Cubic ZnCu4In from first principles

ZnCu4In was derived from MgCu4In (F-43m) by replacing Mg by Zn.

Method
Structure relaxed by r2SCAN in the program VASP. Also run on that structure: RPA@r2SCAN (VASP). Relaxed separately: the machine-learned potential PET-OMat-S.

Computing times, on virtual CPUs of a shared Intel Xeon server
Method | k-points | One run
r2SCAN (VASP) | 9×9×9 | not given
r2SCAN (GPAW) | 9×9×9 | 3.6 min on 2 CPUs
r2SCAN-L (VASP) | 9×9×9 | not given
RPA@r2SCAN (VASP) | n/a | not given
PET-OMat-S | n/a | under 1 s on 1 CPU
One run is the wall time to compute the 6-atom cell from scratch, at fixed geometry with those k-points, plus any analysis of its bands, orbitals and charges, which differs between methods. The RPA's time for a cell covers about twenty starts of its program, on the primitive cell and several k-meshes, which count as one run.

The RPA's numerical error is about 5 meV per atom in a crystal with a clear gap and 15 in one without, or at times three times that, so it doesn't resolve smaller differences. The density of states is a broadened average over interpolated bands, and can be 20% or more from the value at the Fermi level itself.

Structure
data_ZnCu4In
_symmetry_space_group_name_H-M 'F-43m'
_symmetry_Int_Tables_number 216
_cell_length_a 6.905
_cell_length_b 6.905
_cell_length_c 6.905
_cell_angle_alpha 90
_cell_angle_beta 90
_cell_angle_gamma 90
loop_
_atom_site_label
_atom_site_fract_x
_atom_site_fract_y
_atom_site_fract_z
Zn1 0 0 0
Cu1 0.1254 0.1254 0.6254
In1 0.25 0.25 0.25

Properties
Property | r2SCAN | RPA@r2SCAN | PET-OMat-S
Formation energy (eV/atom) | 0.002 | −0.026 | −0.005
Volume per atom (Å³) | 13.72 | n/a | 14.18
Bulk modulus (GPa) | n/a | n/a | 103
Density of states at E_F (states/eV per atom) | 0.40 | n/a | n/a

It has no band gap in r2SCAN, and the states at the Fermi level are mainly Cu d and Cu p.

Stability
At 0 K, PET-OMat-S finds no imaginary vibration in a supercell of 48 atoms.